SrSm (R-3m)

This crystal was derived from CaSm (C2/m; itself made from Sm by substitution) by replacing Ca by Sr.

PBE: plane-wave DFT (VASP), gave the structure
MACE-MPA-0: machine-learned potential, relaxed for itself

Computing times, on virtual CPUs of a shared server
Method | k-points | One run
PBE (VASP) | 12×12×12 | 9.7 min on 16 CPUs
MACE-MPA-0 | n/a | under 1 s on 1 CPU
One run is the wall time to compute the 2-atom cell from scratch, at fixed geometry with those k-points, plus any analysis of its bands, orbitals and charges, which differs between methods.

The density of states is a broadened average over interpolated bands, and can be 20% or more from the value at the Fermi level itself. PBE: Without U the 4f levels lie too near the Fermi level. The Fermi velocity is from interpolated bands, which at times puts it 10 to 20% too low. The spins were started parallel, and another order may lie lower.

Property | PBE | MACE-MPA-0
Formation energy (eV/atom) | 0.080 | 0.196
Spin moment per atom (μB) | 3.28 | n/a
Volume per atom (Å³) | 47.09 | 41.79
Bulk modulus (GPa) | n/a | 21
Density of states at E_F (states/eV per atom) | 4.50 | n/a
Mean Fermi velocity (10⁵ m/s) | 0.9 | n/a

It has no band gap in PBE, and the states at the Fermi level are mainly Sm f.

At 0 K, MACE-MPA-0 finds no imaginary vibration in a supercell of 64 atoms. In PBE it is unstable against its elements.

The crystal is trigonal (R-3m). Its primitive cell in POSCAR format:
SrSm
1.0
3.4853 -2.0123 -0.0058
3.4853 2.0123 -0.0058
-2.3125 0 6.7182
Sr Sm
1 1
Direct
0 0 0
0.5 0.5 0.5